Computed properties of In4NP2As (I-42m)

This crystal was derived from Al4NP2As (Pmm2; itself made from AlP by substitution) by replacing Al by Ga, then replacing Ga by In, then rearranging the N and P atoms into a pattern of space group Fmm2.

Method
Structure relaxed by r2SCAN in our DFT code. Also run on that structure: the hybrid HSE06 (our DFT code). Relaxed separately: PBEsol (our DFT code) and the machine-learned potential PET-OMat-S.

Computing times, on virtual CPUs of a shared Intel Xeon server
Method | k-points | One run
r2SCAN (our DFT code) | 5×5×5 | 2.4 min on 2 CPUs
r2SCAN (VASP) | 5×5×5 | not given
PBEsol (our DFT code) | 5×5×5 | 1.7 min on 2 CPUs
r2SCAN (our DFT code, second run) | 5×5×5 | 2.7 min on 1 CPU
HISS (our DFT code) | 3×3×3 | 2.5 min on 2 CPUs
HSE06 (our DFT code) | 3×3×3 | 2.2 min on 2 CPUs
PET-OMat-S | n/a | under 1 s on 1 CPU
One run is the wall time to compute the 16-atom cell from scratch, at fixed geometry with those k-points, plus any analysis of its bands, orbitals and charges, which differs between methods.

The formation energy's elemental references include orthorhombic P.

Structure
The crystal is tetragonal (I-42m). Its primitive cell in extended XYZ format, in Å:
16
Lattice="-4.0526 4.0526 0 -4.0526 -4.0526 0 4.0526 0 11.3859" pbc="T T T"
N -4.053 -2.026 1.543
N 0 2.026 6.996
P -4.053 2.026 1.365
P 0 -2.026 7.175
P -6.079 0 4.27
P -2.026 0 4.27
In -4.053 -3.77 0.187
In -4.053 -0.283 0.187
In -2.309 -2.026 8.352
In -1.744 2.026 8.352
In 0 0.133 5.791
In -4.053 -0.133 5.791
In -2.159 -2.026 2.748
In -1.893 2.026 2.748
As 2.026 0 9.963
As -2.026 0 9.963

Properties
Property | r2SCAN | HSE06 | PBEsol | PET-OMat-S
Band gap (eV) | 0.00 | 0.29 | 0.00 | n/a
Formation energy (eV/atom) | −0.214 | n/a | −0.067 | −0.085
Volume per atom (Å³) | 23.37 | n/a | 23.08 | 24.10
Bulk modulus (GPa) | n/a | n/a | n/a | 64

It has no band gap in r2SCAN. The hybrid HISS in our DFT code disagrees on the band gap, giving 0.65 eV.

Stability
At 0 K, PET-OMat-S finds no imaginary vibration in a supercell of 64 atoms. In r2SCAN another ordering, of space group C2, lies 4 meV/atom lower.